Relaxed structures: CoGe

In CoGe, every Co atom was replaced by Ru or Pt. Each began in the structure of CoGe, and the atoms and the lattice relaxed within its symmetry.

CoGe (P213), relaxed in LDA (GPAW):
{"group": "P2_13", "cell": {"a": 4.532}, "sites": [["Co", "4a", 0.1385, 0.1385, 0.1385], ["Ge", "4a", 0.1601, 0.3399, 0.6601]]}

RuGe (P213), relaxed in LDA (GPAW):
{"group": "P2_13", "cell": {"a": 4.797}, "sites": [["Ge", "4a", 0.1631, 0.3369, 0.6631], ["Ru", "4a", 0.1293, 0.1293, 0.1293]]}

PtGe (P213), unstable to distortion according to a learned potential, relaxed in LDA (GPAW):
{"group": "P2_13", "cell": {"a": 5.009}, "sites": [["Ge", "4a", 0.184, 0.316, 0.684], ["Pt", "4a", 0.1916, 0.1916, 0.1916]]}

PtGe (P213), held on the lattice of CoGe, relaxed in LDA (GPAW):
{"group": "P2_13", "cell": {"a": 4.532}, "sites": [["Ge", "4a", 0.1589, 0.3411, 0.6589], ["Pt", "4a", 0.1664, 0.1664, 0.1664]]}
